Computed properties of Ti2P2O (Cmcm)

Ti2P2O was modelled from Ge2P2O (Cmc21; itself made from Si2N2O by substitution) by replacing Ge by Ti.

Structure relaxed by PBEsol in the program GPAW.

Computing times, on virtual CPUs of a shared server
Method | k-points | One run
PBEsol (GPAW) | 5×5×4 | 9.6 min on 2 CPUs
mBJ (VASP) | 5×5×4 | not given
One run is the wall time to compute the 10-atom cell from scratch, at fixed geometry with those k-points, plus any analysis of its bands, orbitals and charges, which differs between methods.

The cell's proportions changed by 55% as it relaxed. The formation energy's elemental references include orthorhombic P.

Property | PBEsol
Formation energy (eV/atom) | −1.307
Volume per atom (Å³) | 20.55

It has no band gap in PBEsol. The machine-learned potential SevenNet-l3i5 has no result, as it relaxes the crystal to another structure.

At 0 K, PBEsol in the program VASP finds no imaginary vibration at the zone centre.

data_Ti2P2O
_symmetry_space_group_name_H-M 'Cmcm'
_symmetry_Int_Tables_number 63
_cell_length_a 10.693
_cell_length_b 7.901
_cell_length_c 4.864
_cell_angle_alpha 90
_cell_angle_beta 90
_cell_angle_gamma 90
loop_
_atom_site_label
_atom_site_fract_x
_atom_site_fract_y
_atom_site_fract_z
O1 0 0.2324 0.75
P1 0.1684 0.1478 0.25
Ti1 0.3407 0.3437 0.25

Ti has 1 O at 1.81 and 4 P at 2.40 to 2.44 Å.